Relaxed structures: TiNbMo5

Films of TiNbMo5 were cut with (010) or (100) faces. Each has the bulk's composition, and bare surfaces. Indices refer to the conventional cell of the ordered crystal (Fmm2). The in-plane lattice was held at the bulk's, and all atoms relaxed.

The (010) surface of TiNbMo5 (Fmm2), 11.2 Å film, relaxed in r2SCAN:
35
Lattice="15.754 -0.002 0 -0.3178 3.1504 0 0 0 21.9697" pbc="T T F"
Nb 11.296 1.139 6.389
Ti 8.578 2.457 6.389
Mo 6.609 0.667 6.55
Mo 13.287 2.932 6.548
Mo 2.247 0.227 6.632
Mo -0.127 1.578 6.621
Mo 4.312 2.026 6.618
Ti 8.818 0.889 8.647
Mo 0.016 0.002 8.741
Mo 4.471 0.451 8.74
Mo 13.416 1.353 8.727
Mo 2.081 1.801 8.741
Mo 6.486 2.245 8.743
Nb 11.006 2.701 8.683
Mo 2.242 0.226 10.985
Mo 6.617 0.667 10.985
Nb 11.15 1.125 10.985
Mo -0.139 1.577 10.985
Mo 4.284 2.023 10.985
Ti 8.642 2.463 10.985
Mo 13.278 2.931 10.985
Mo 0.016 0.002 13.229
Mo 4.471 0.451 13.23
Mo 13.416 1.353 13.243
Mo 2.081 1.801 13.229
Mo 6.486 2.245 13.227
Ti 8.818 0.889 13.323
Nb 11.006 2.701 13.287
Mo 2.247 0.227 15.337
Mo -0.127 1.578 15.349
Mo 6.609 0.667 15.42
Mo 4.312 2.026 15.351
Mo 13.287 2.932 15.421
Nb 11.296 1.139 15.581
Ti 8.578 2.457 15.58

The (010) surface of TiNbMo5 (Fmm2), 11.2 Å film, relaxed in PBEsol:
35
Lattice="15.6332 -0.0022 0 -0.3154 3.1265 0 0 0 21.9697" pbc="T T F"
Nb 11.196 1.129 6.431
Ti 8.518 2.438 6.426
Mo 6.562 0.662 6.578
Mo -0.128 1.566 6.647
Mo 4.276 2.011 6.643
Mo 13.182 2.909 6.576
Mo 2.231 0.225 6.657
Ti 8.755 0.883 8.665
Mo 13.306 1.342 8.74
Nb 10.918 2.68 8.701
Mo 0.016 0.002 8.758
Mo 4.439 0.448 8.755
Mo 2.065 1.787 8.76
Mo 6.444 2.229 8.756
Mo 2.225 0.224 10.985
Mo 6.578 0.664 10.985
Nb 11.062 1.116 10.985
Mo -0.141 1.565 10.985
Mo 4.258 2.009 10.985
Ti 8.582 2.445 10.985
Mo 13.169 2.908 10.985
Mo 0.016 0.002 13.212
Mo 4.439 0.448 13.214
Mo 13.306 1.342 13.229
Mo 2.065 1.787 13.21
Mo 6.444 2.229 13.214
Ti 8.755 0.883 13.305
Nb 10.918 2.68 13.269
Mo 2.231 0.225 15.313
Mo -0.128 1.566 15.323
Mo 4.276 2.011 15.327
Mo 6.562 0.662 15.391
Mo 13.182 2.909 15.394
Nb 11.196 1.129 15.539
Ti 8.518 2.438 15.544

The (100) surface of TiNbMo5 (Fmm2), 7.9 Å film, relaxed in r2SCAN:
35
Lattice="15.837 -0.0084 0 -0.6453 4.4832 0 0 0 19.286" pbc="T T F"
Ti 6.822 0.982 6.486
Nb 3.86 2.844 6.486
Mo 11.396 1.64 6.604
Mo 12.665 4.111 6.615
Mo 2.366 0.341 6.652
Mo 15.463 2.226 6.667
Mo 8.532 3.516 6.678
Nb 4.44 0.639 8.003
Mo 8.919 1.284 8.014
Mo 1.783 2.545 8.047
Ti 6.426 3.213 8.032
Mo 15.133 4.466 8.011
Mo 13.336 1.92 8.082
Mo 10.726 3.832 8.077
Mo 2.154 0.31 9.643
Ti 6.741 0.97 9.643
Mo 11.058 1.592 9.643
Mo -0.316 2.243 9.643
Nb 4.07 2.874 9.643
Mo 8.552 3.519 9.643
Mo 12.974 4.156 9.643
Mo 13.336 1.92 11.204
Mo 1.783 2.545 11.239
Mo 10.726 3.832 11.209
Nb 4.44 0.639 11.283
Mo 8.919 1.284 11.272
Ti 6.426 3.213 11.254
Mo 15.133 4.466 11.275
Mo 2.366 0.341 12.634
Mo 15.463 2.226 12.619
Mo 8.532 3.516 12.608
Mo 11.396 1.64 12.682
Mo 12.665 4.111 12.67
Ti 6.822 0.982 12.8
Nb 3.86 2.844 12.8

The (100) surface of TiNbMo5 (Fmm2), 7.9 Å film, relaxed in PBEsol:
35
Lattice="15.7155 -0.0082 0 -0.6403 4.4484 0 0 0 19.286" pbc="T T F"
Ti 6.778 0.976 6.512
Nb 3.843 2.823 6.518
Mo 11.283 1.624 6.626
Mo 12.584 4.082 6.636
Mo 2.309 0.332 6.683
Mo 15.368 2.212 6.685
Mo 8.471 3.49 6.701
Nb 4.414 0.635 8.008
Mo 8.849 1.274 8.029
Ti 6.362 3.186 8.035
Mo 15.017 4.432 8.02
Mo 13.234 1.905 8.088
Mo 1.779 2.526 8.062
Mo 10.641 3.802 8.09
Mo 2.145 0.309 9.643
Ti 6.685 0.962 9.643
Mo 10.978 1.58 9.643
Mo -0.315 2.225 9.643
Nb 4.044 2.852 9.643
Mo 8.479 3.491 9.643
Mo 12.869 4.123 9.643
Mo 13.234 1.905 11.197
Mo 1.779 2.526 11.224
Mo 10.641 3.802 11.196
Nb 4.414 0.635 11.278
Mo 8.849 1.274 11.256
Ti 6.362 3.186 11.251
Mo 15.017 4.432 11.266
Mo 2.309 0.332 12.603
Mo 15.368 2.212 12.601
Mo 8.471 3.49 12.585
Mo 11.283 1.624 12.66
Mo 12.584 4.082 12.65
Ti 6.778 0.976 12.774
Nb 3.843 2.823 12.768
